Relaxed structures: Mo2Si3C5

One point defect at a time was put into Mo2Si3C5: Mo vacancy; H interstitial. The perfect cell has 30 atoms. Its lattice was held, and the atoms relaxed.

A neutral Mo vacancy in Mo2Si3C5 (Cm), 30-atom cell, relaxed in r2SCAN:
29
Lattice="-3.1788 0 -4.7252 6.3576 0 -4.7252 1.5894 -7.6399 2.3626" pbc="T T T"
Si 3.218 -0.001 -8.279
C 1.612 -0.005 -7.341
C 4.824 -6.094 -6.987
Si 1.622 -4.51 -5.914
Si 4.757 -4.475 -5.907
Mo 1.623 -1.395 -5.803
C 3.18 -4.585 -4.81
C 0.028 -4.526 -4.83
C -0.046 -1.57 -4.618
C 3.035 -1.585 -4.559
Mo -0.017 -6.127 -3.566
Mo 6.408 -6.142 -3.563
Si 3.193 -0.029 -3.62
Mo 3.164 -6.284 -3.463
Si -0.055 -3.098 -3.486
Si 3.187 -3.13 -3.545
Si 6.391 -3.077 -3.491
Si -0.041 -0.037 -3.532
C -1.596 -3.209 -2.495
C 4.767 -3.071 -2.453
C 1.589 -3.163 -2.429
C 1.538 -6.124 -2.252
C 4.777 -6.081 -2.282
Si 1.571 -4.567 -1.154
Mo 1.509 -1.541 -1.149
C 3.149 -7.634 -0.132
C 0.003 -7.484 -0.113
C -0.02 -4.5 -0.071
C 0.202 -1.546 0.182

A neutral Mo vacancy in Mo2Si3C5 (Cm), 30-atom cell, relaxed in PBEsol:
29
Lattice="-3.1292 0 -4.7482 6.2583 0 -4.7482 1.5646 -7.626 2.3741" pbc="T T T"
C 1.586 -0.003 -7.336
C 4.726 -6.05 -7.003
Si 4.738 -7.611 -5.945
Si 1.587 -4.517 -5.924
Si 4.688 -4.455 -5.925
Mo 1.608 -1.44 -5.86
C 3.13 -4.571 -4.814
C 0.017 -4.532 -4.838
C -0.042 -1.584 -4.68
C 2.994 -1.592 -4.59
Mo -0.038 -6.132 -3.58
Mo 6.307 -6.136 -3.604
Si -0.022 -0.045 -3.578
Si 3.138 -0.032 -3.625
Mo 3.135 -6.219 -3.507
Si -0.047 -3.098 -3.51
Si 3.127 -3.122 -3.543
Si 6.289 -3.069 -3.506
C -1.568 -3.175 -2.488
C 1.553 -0.004 -2.519
C 1.557 -3.148 -2.438
C 4.69 -3.075 -2.445
C 1.532 -6.103 -2.291
C 4.711 -6.075 -2.283
Si 1.546 -4.557 -1.156
Mo 1.462 -1.531 -1.166
C 0.026 -7.491 -0.129
C -0.016 -4.492 -0.059
C 0.166 -1.539 0.186

A neutral H interstitial in Mo2Si3C5 (Cm), 30-atom cell, relaxed in r2SCAN:
31
Lattice="-3.1788 0 -4.7252 6.3576 0 -4.7252 1.5894 -7.6399 2.3626" pbc="T T T"
Si 3.231 0 -8.377
C 1.526 0 -7.539
C 4.686 0 -7.196
C 4.785 -3.042 -7.056
Mo 1.37 -1.424 -5.978
H 0.196 0 -5.957
Si 1.581 -4.49 -5.94
Si 4.84 -4.529 -5.851
Mo 4.777 -1.301 -5.636
C 3.166 -4.554 -4.89
C 0.014 -4.421 -4.793
C 6.374 -4.598 -4.693
C 2.996 -1.632 -4.703
C -0.015 -1.533 -4.443
Si 3.065 0 -3.738
Mo 2.959 -6.216 -3.615
Mo 0.221 -6.049 -3.65
Si 3.17 -3.15 -3.578
Si 6.43 -3.111 -3.488
Si -0.033 -3.057 -3.427
Si -0.081 0 -3.427
Mo 6.367 -6.339 -3.273
C 4.755 -3.086 -2.527
C 1.543 0 -2.465
C 1.603 -3.219 -2.43
C -1.38 -6.031 -2.277
C 4.585 -6.008 -2.341
C 1.574 -6.106 -2.08
Mo 1.81 -1.591 -1.287
Si 1.556 -4.583 -1.064
C 0.21 -1.609 0.086

A neutral H interstitial in Mo2Si3C5 (Cm), 30-atom cell, relaxed in PBEsol:
31
Lattice="-3.1292 0 -4.7482 6.2583 0 -4.7482 1.5646 -7.626 2.3741" pbc="T T T"
Si 3.165 0 -8.412
C 1.511 0 -7.508
C 4.699 -3.028 -7.089
Si 1.552 -4.487 -5.955
Mo 1.377 -1.439 -6.001
H 0.148 0 -6.001
Si 4.752 -4.511 -5.875
Mo 4.715 -1.318 -5.703
C 3.114 -4.546 -4.888
C 0.013 -4.436 -4.804
C 6.263 -4.598 -4.715
C 2.971 -1.631 -4.73
C -0.013 -1.554 -4.493
Si 3.045 0 -3.755
Mo 0.184 -6.06 -3.655
Mo 2.941 -6.187 -3.627
Si 3.117 -3.139 -3.581
Si 6.316 -3.115 -3.501
Si -0.066 0 -3.47
Si -0.033 -3.063 -3.442
Mo 6.28 -6.308 -3.329
C 4.679 -3.08 -2.514
C -1.636 0 -2.498
C 1.543 0 -2.507
C 4.536 -5.995 -2.356
C 1.578 -3.19 -2.43
C -1.372 -6.013 -2.288
C 1.552 -6.072 -2.119
Mo 1.749 -1.566 -1.281
Si 1.532 -4.563 -1.067
C 0.192 -1.613 0.086
